Relaxed structures: Nb4V2C3N3

Biaxial strain was applied to Nb4V2C3N3 in the (11-20) plane. Positive strain is tensile. The atoms and the rest of the lattice relaxed, so that the only stress is the imposed one.

Nb4V2C3N3 (P3m1), +1% biaxial strain in the (11-20) plane, relaxed in PBEsol:
{"group": "Cm", "cell": {"a": 5.361, "b": 3.04, "c": 15.053, "beta": 90.0}, "sites": [["C", "2a", 0.1646, 0.5, 0.8203], ["C", "2a", 0.1678, 0.5, 0.346], ["C", "2a", 0.3335, 0, 0.1709], ["N", "2a", 0.0011, 0, 0.4979], ["N", "2a", 0.337, 0, 0.6654], ["N", "2a", 0.499, 0.5, 0.9951], ["Nb", "2a", 0.0021, 0, 0.2563], ["Nb", "2a", 0.1646, 0.5, 0.0872], ["Nb", "2a", 0.1704, 0.5, 0.5804], ["Nb", "2a", 0.3331, 0, 0.905], ["V", "2a", 0.3312, 0, 0.4233], ["V", "2a", 0.4955, 0.5, 0.7524]]}

Nb4V2C3N3 (P3m1), +2% biaxial strain in the (11-20) plane, relaxed in PBEsol:
{"group": "Cm", "cell": {"a": 5.414, "b": 3.017, "c": 15.202, "beta": 90.0}, "sites": [["C", "2a", 0.1609, 0.5, 0.8205], ["C", "2a", 0.1691, 0.5, 0.3457], ["C", "2a", 0.3336, 0, 0.1709], ["N", "2a", 0.0041, 0, 0.4975], ["N", "2a", 0.3441, 0, 0.6647], ["N", "2a", 0.4972, 0.5, 0.9952], ["Nb", "2a", 0.0056, 0, 0.2561], ["Nb", "2a", 0.1606, 0.5, 0.0875], ["Nb", "2a", 0.1783, 0.5, 0.5803], ["Nb", "2a", 0.3322, 0, 0.9053], ["V", "2a", 0.3269, 0, 0.4229], ["V", "2a", 0.4874, 0.5, 0.7534]]}

Nb4V2C3N3 (P3m1), +3% biaxial strain in the (11-20) plane, relaxed in PBEsol:
{"group": "Cm", "cell": {"a": 5.467, "b": 2.994, "c": 15.351, "beta": 90.0}, "sites": [["C", "2a", 0.1512, 0.5, 0.8207], ["C", "2a", 0.1722, 0.5, 0.3452], ["C", "2a", 0.3334, 0, 0.171], ["N", "2a", 0.012, 0, 0.4966], ["N", "2a", 0.3612, 0, 0.6628], ["N", "2a", 0.4919, 0.5, 0.9957], ["Nb", "2a", 0.0103, 0, 0.2561], ["Nb", "2a", 0.1545, 0.5, 0.088], ["Nb", "2a", 0.1939, 0.5, 0.5799], ["Nb", "2a", 0.326, 0, 0.9063], ["V", "2a", 0.323, 0, 0.4224], ["V", "2a", 0.4703, 0.5, 0.7553]]}

Nb4V2C3N3 (P3m1), +3% biaxial strain in the (11-20) plane, other dimensions held, relaxed in PBEsol:
{"group": "Cm", "cell": {"a": 5.467, "b": 3.065, "c": 15.351, "beta": 90.0}, "sites": [["C", "2a", 0.1577, 0.5, 0.821], ["C", "2a", 0.1695, 0.5, 0.345], ["C", "2a", 0.333, 0, 0.1709], ["N", "2a", 0.0083, 0, 0.4972], ["N", "2a", 0.3507, 0, 0.6622], ["N", "2a", 0.4953, 0.5, 0.9956], ["Nb", "2a", 0.0062, 0, 0.2554], ["Nb", "2a", 0.1586, 0.5, 0.0888], ["Nb", "2a", 0.1858, 0.5, 0.5793], ["Nb", "2a", 0.3299, 0, 0.9056], ["V", "2a", 0.324, 0, 0.4234], ["V", "2a", 0.4811, 0.5, 0.7556]]}
